Relaxed structures: Sc2ZrN2

In Sc2ZrN2, every Zr atom was replaced by Ti or Hf. Each began in the structure of Sc2ZrN2, and the atoms and the lattice relaxed within its symmetry.

Sc2ZrN2 (R-3m), relaxed in PBEsol (our DFT code):
{"group": "R-3m", "cell": {"a": 3.211, "c": 23.713}, "sites": [["N", "6c", 0, 0, 0.39], ["Sc", "6c", 0, 0, 0.2282], ["Zr", "3a", 0, 0, 0]]}

Sc2ZrN2 (R-3m), relaxed in LDA (VASP):
{"group": "R-3m", "cell": {"a": 3.19, "c": 23.525}, "sites": [["N", "6c", 0, 0, 0.3902], ["Sc", "6c", 0, 0, 0.228], ["Zr", "3a", 0, 0, 0]]}

Sc2TiN2 (R-3m), relaxed in LDA (VASP):
{"group": "R-3m", "cell": {"a": 3.085, "c": 22.836}, "sites": [["N", "6c", 0, 0, 0.3853], ["Sc", "6c", 0, 0, 0.23], ["Ti", "3a", 0, 0, 0]]}

Sc2TiN2 (R-3m), relaxed in r2SCAN (our DFT code):
{"group": "R-3m", "cell": {"a": 3.132, "c": 23.23}, "sites": [["N", "6c", 0, 0, 0.3852], ["Sc", "6c", 0, 0, 0.2302], ["Ti", "3a", 0, 0, 0]]}

Sc2HfN2 (R-3m), relaxed in PBEsol (our DFT code):
{"group": "R-3m", "cell": {"a": 3.193, "c": 23.573}, "sites": [["Hf", "3a", 0, 0, 0], ["N", "6c", 0, 0, 0.3885], ["Sc", "6c", 0, 0, 0.2278]]}

Sc2HfN2 (R-3m), relaxed in LDA (VASP):
{"group": "R-3m", "cell": {"a": 3.167, "c": 23.363}, "sites": [["Hf", "3a", 0, 0, 0], ["N", "6c", 0, 0, 0.3884], ["Sc", "6c", 0, 0, 0.2277]]}

Sc2TiN2 (R-3m), held on the lattice of Sc2ZrN2, relaxed in PBEsol (our DFT code):
{"group": "R-3m", "cell": {"a": 3.211, "c": 23.713}, "sites": [["N", "6c", 0, 0, 0.3844], ["Sc", "6c", 0, 0, 0.2339], ["Ti", "3a", 0, 0, 0]]}

Sc2TiN2 (R-3m), held on the lattice of Sc2ZrN2, relaxed in LDA (VASP):
{"group": "R-3m", "cell": {"a": 3.19, "c": 23.525}, "sites": [["N", "6c", 0, 0, 0.3844], ["Sc", "6c", 0, 0, 0.2339], ["Ti", "3a", 0, 0, 0]]}

Sc2TiN2 (R-3m), held on the lattice of Sc2ZrN2, relaxed in r2SCAN (our DFT code):
{"group": "R-3m", "cell": {"a": 3.236, "c": 23.927}, "sites": [["N", "6c", 0, 0, 0.3844], ["Sc", "6c", 0, 0, 0.2336], ["Ti", "3a", 0, 0, 0]]}
